Relaxed structures: Ir4AgCu

A uniaxial stress strained Ir4AgCu along [010]. Positive strain is tensile. Indices refer to the conventional cell of the ordered crystal (Amm2). On the hexagonal axes of the simpler crystal in which Ir and Cu aren't told apart, [010] is of the type <10-10>. The atoms and the rest of the lattice relaxed, so that the only stress is the imposed one.

Ir4AgCu (Amm2), -2.4% uniaxial strain along [010], relaxed in r2SCAN:
{"group": "Amm2", "cell": {"a": 4.517, "b": 7.852, "c": 4.787}, "sites": [["Ag", "2b", 0.5, 0, 0.3223], ["Cu", "2a", 0, 0, 0.9976], ["Ir", "4d", 0, 0.1736, 0.5094], ["Ir", "4e", 0.5, 0.1634, 0.8307]]}

Ir4AgCu (Amm2), -2.4% uniaxial strain along [010], relaxed in PBEsol:
{"group": "Amm2", "cell": {"a": 4.488, "b": 7.82, "c": 4.764}, "sites": [["Ag", "2b", 0.5, 0, 0.3233], ["Cu", "2a", 0, 0, 0.998], ["Ir", "4d", 0, 0.1722, 0.5082], ["Ir", "4e", 0.5, 0.1638, 0.8312]]}

Ir4AgCu (Amm2), -2.4% uniaxial strain along [010], relaxed in HSE06:
{"group": "Amm2", "cell": {"a": 4.521, "b": 7.815, "c": 4.762}, "sites": [["Ag", "2b", 0.5, 0, 0.3197], ["Cu", "2a", 0, 0, 0.003], ["Ir", "4d", 0, 0.1724, 0.5094], ["Ir", "4e", 0.5, 0.163, 0.8293]]}

Ir4AgCu (Amm2), -1.2% uniaxial strain along [010], relaxed in r2SCAN:
{"group": "Amm2", "cell": {"a": 4.503, "b": 7.949, "c": 4.77}, "sites": [["Ag", "2b", 0.5, 0, 0.3237], ["Cu", "2a", 0, 0, 0.996], ["Ir", "4d", 0, 0.1749, 0.5086], ["Ir", "4e", 0.5, 0.1633, 0.8316]]}

Ir4AgCu (Amm2), -1.2% uniaxial strain along [010], relaxed in PBEsol:
{"group": "Amm2", "cell": {"a": 4.473, "b": 7.917, "c": 4.746}, "sites": [["Ag", "2b", 0.5, 0, 0.3246], ["Cu", "2a", 0, 0, 0.9967], ["Ir", "4d", 0, 0.1728, 0.5074], ["Ir", "4e", 0.5, 0.1639, 0.832]]}

Ir4AgCu (Amm2), -1.2% uniaxial strain along [010], relaxed in HSE06:
{"group": "Amm2", "cell": {"a": 4.508, "b": 7.911, "c": 4.745}, "sites": [["Ag", "2b", 0.5, 0, 0.3215], ["Cu", "2a", 0, 0, 0.0011], ["Ir", "4d", 0, 0.1748, 0.5085], ["Ir", "4e", 0.5, 0.1627, 0.8303]]}

Ir4AgCu (Amm2), +1.2% uniaxial strain along [010], relaxed in r2SCAN:
{"group": "Amm2", "cell": {"a": 4.472, "b": 8.142, "c": 4.74}, "sites": [["Ag", "2b", 0.5, 0, 0.3277], ["Cu", "2a", 0, 0, 0.9908], ["Ir", "4d", 0, 0.179, 0.5066], ["Ir", "4e", 0.5, 0.1625, 0.8341]]}

Ir4AgCu (Amm2), +1.2% uniaxial strain along [010], relaxed in PBEsol:
{"group": "Amm2", "cell": {"a": 4.444, "b": 8.109, "c": 4.709}, "sites": [["Ag", "2b", 0.5, 0, 0.3279], ["Cu", "2a", 0, 0, 0.993], ["Ir", "4d", 0, 0.175, 0.5055], ["Ir", "4e", 0.5, 0.1639, 0.834]]}

Ir4AgCu (Amm2), +1.2% uniaxial strain along [010], relaxed in HSE06:
{"group": "Amm2", "cell": {"a": 4.482, "b": 8.103, "c": 4.716}, "sites": [["Ag", "2b", 0.5, 0, 0.3256], ["Cu", "2a", 0, 0, 0.9952], ["Ir", "4d", 0, 0.1808, 0.5065], ["Ir", "4e", 0.5, 0.1616, 0.833]]}

Ir4AgCu (Amm2), +2.4% uniaxial strain along [010], relaxed in r2SCAN:
{"group": "Amm2", "cell": {"a": 4.454, "b": 8.239, "c": 4.729}, "sites": [["Ag", "2b", 0.5, 0, 0.6701], ["Cu", "2a", 0, 0, 0.0128], ["Ir", "4d", 0, 0.1819, 0.494], ["Ir", "4e", 0.5, 0.1618, 0.1645]]}

Ir4AgCu (Amm2), +2.4% uniaxial strain along [010], relaxed in PBEsol:
{"group": "Amm2", "cell": {"a": 4.428, "b": 8.205, "c": 4.691}, "sites": [["Ag", "2b", 0.5, 0, 0.6702], ["Cu", "2a", 0, 0, 0.0094], ["Ir", "4d", 0, 0.1765, 0.4954], ["Ir", "4e", 0.5, 0.1637, 0.1649]]}

Ir4AgCu (Amm2), +2.4% uniaxial strain along [010], relaxed in HSE06:
{"group": "Amm2", "cell": {"a": 4.463, "b": 8.199, "c": 4.712}, "sites": [["Ag", "2b", 0.5, 0, 0.6712], ["Cu", "2a", 0, 0, 0.0097], ["Ir", "4d", 0, 0.1851, 0.4947], ["Ir", "4e", 0.5, 0.1603, 0.1648]]}

Ir4AgCu (Amm2), +2.4% uniaxial strain along [010], other dimensions held, relaxed in r2SCAN:
{"group": "Amm2", "cell": {"a": 4.488, "b": 8.239, "c": 4.754}, "sites": [["Ag", "2b", 0.5, 0, 0.6698], ["Cu", "2a", 0, 0, 0.0148], ["Ir", "4d", 0, 0.1841, 0.4929], ["Ir", "4e", 0.5, 0.1614, 0.1647]]}

Ir4AgCu (Amm2), +2.4% uniaxial strain along [010], other dimensions held, relaxed in PBEsol:
{"group": "Amm2", "cell": {"a": 4.458, "b": 8.205, "c": 4.729}, "sites": [["Ag", "2b", 0.5, 0, 0.6704], ["Cu", "2a", 0, 0, 0.0106], ["Ir", "4d", 0, 0.1783, 0.4942], ["Ir", "4e", 0.5, 0.1632, 0.1654]]}

Ir4AgCu (Amm2), +2.4% uniaxial strain along [010], other dimensions held, relaxed in HSE06:
{"group": "Amm2", "cell": {"a": 4.496, "b": 8.199, "c": 4.729}, "sites": [["Ag", "2b", 0.5, 0, 0.6715], ["Cu", "2a", 0, 0, 0.0105], ["Ir", "4d", 0, 0.186, 0.4936], ["Ir", "4e", 0.5, 0.1602, 0.1654]]}
